Computed properties of Ta5MoN6 (P-6)

This crystal was derived from Ta5NbN6 (P-6; itself made from TaN by substitution) by replacing Nb by Mo.

The DFT code relaxed the cell in r2SCAN, with the DFT code's soft PAW datasets, plane waves to 500 eV, Gaussian smearing of 0.1 eV. A copy was also relaxed with PBEsol.

Computing times, on virtual CPUs of a shared AMD EPYC server
Method | k-points | One run
r2SCAN | 7×7×5 | 37 s on 1 CPU
PBEsol | 7×7×5 | 27 s on 1 CPU
r2SCAN+SOC | 7×7×5 | 87 s on 1 CPU
HSE06 | 7×7×5 | 64 s on 6 CPUs
One run is the wall time to compute the 12-atom cell from scratch, at fixed geometry with those k-points, plus any analysis of its bands, orbitals and charges, which differs between methods.

The resistivity is only the part that phonons cause in a perfect, ordered crystal, by the Boltzmann equation with harmonic phonons and no thermal expansion. In tests, half of 74 compounds measured 1.1 to 2 times r2SCAN's value, or 1.2 to 2.1 times PBEsol's, in part from their defects. A quarter measured more, carbides often several times as much, and a few about a third less than was computed. Spin-orbit coupling is left out, and can matter with Ta: in tests with Ta, W, Re, Ir and Pt, leaving it out put the resistivity 4 to 36% low. The mean over directions is the inverse of the mean conductivity, and is near a polycrystal's value.

Property | r2SCAN | PBEsol
Formation energy (eV/atom) | −1.153 | −1.154
Volume per atom (Å³) | 11.28 | 11.12
Resistivity from phonons at 300 K (mean over directions), in μΩ cm | 67.1 | 59.2
Bulk modulus (GPa) | n/a | 325

It has no band gap in r2SCAN, and the states at the Fermi level are mainly Ta d and Mo d. It has none in HSE06 either.

At 0 K, r2SCAN finds no imaginary vibration in a supercell of 96 atoms.

The crystal is hexagonal (P-6). Its primitive cell in extended XYZ format, in Å:
12
Lattice="5.1937 0 0 -2.5969 4.4979 0 0 0 5.7958" pbc="T T T"
N -0.567 4.492 4.353
N 1.577 2.743 4.353
N -1.01 1.761 4.353
N -0.567 4.492 1.443
N 1.577 2.743 1.443
N -1.01 1.761 1.443
Mo 2.597 1.499 0
Ta 0 0 4.355
Ta 0 2.999 0
Ta 0 0 1.441
Ta 0 2.999 2.898
Ta 2.597 1.499 2.898